Relaxed structures: Pb2NbIrO6

The Nb and Ir atoms of Pb2NbIrO6 were arranged in different patterns on the sites that they share. All patterns used one cell of 20 atoms with 4 of these sites, and the atoms and the lattice relaxed.

Pb2NbIrO6 (Fm-3m), relaxed in r2SCAN (VASP):
{"group": "Fm-3m", "cell": {"a": 8.031}, "sites": [["Ir", "4a", 0, 0, 0], ["Nb", "4b", 0, 0, 0.5], ["O", "24e", 0, 0, 0.2534], ["Pb", "8c", 0.25, 0.25, 0.25]]}

Pb2NbIrO6 (P4/mmm), P4/mmm order with 67% unlike pairs, relaxed in r2SCAN (VASP):
{"group": "P4/mmm", "cell": {"a": 5.618, "c": 4.123}, "sites": [["Ir", "1c", 0.5, 0.5, 0], ["Nb", "1a", 0, 0, 0], ["O", "1b", 0, 0, 0.5], ["O", "1d", 0.5, 0.5, 0.5], ["O", "4j", 0.2456, 0.2456, 0], ["Pb", "2e", 0, 0.5, 0.5]]}

Pb2NbIrO6 (P4/mmm), P4/mmm order with 67% unlike pairs, relaxed in PBEsol (VASP):
{"group": "P4/mmm", "cell": {"a": 5.584, "c": 4.097}, "sites": [["Ir", "1c", 0.5, 0.5, 0], ["Nb", "1a", 0, 0, 0], ["O", "1b", 0, 0, 0.5], ["O", "1d", 0.5, 0.5, 0.5], ["O", "4j", 0.247, 0.247, 0], ["Pb", "2e", 0, 0.5, 0.5]]}

Pb2NbIrO6 (P4/mmm), P4/mmm order with 33% unlike pairs, relaxed in r2SCAN (VASP):
{"group": "P4/mmm", "cell": {"a": 4.064, "c": 7.933}, "sites": [["Ir", "1b", 0, 0, 0.5], ["Nb", "1a", 0, 0, 0], ["O", "2e", 0, 0.5, 0.5], ["O", "2f", 0, 0.5, 0], ["O", "2g", 0, 0, 0.2452], ["Pb", "2h", 0.5, 0.5, 0.2785]]}

Pb2NbIrO6 (P4/mmm), P4/mmm order with 33% unlike pairs, relaxed in PBEsol (VASP):
{"group": "P4/mmm", "cell": {"a": 4.039, "c": 7.879}, "sites": [["Ir", "1b", 0, 0, 0.5], ["Nb", "1a", 0, 0, 0], ["O", "2e", 0, 0.5, 0.5], ["O", "2f", 0, 0.5, 0], ["O", "2g", 0, 0, 0.247], ["Pb", "2h", 0.5, 0.5, 0.2752]]}
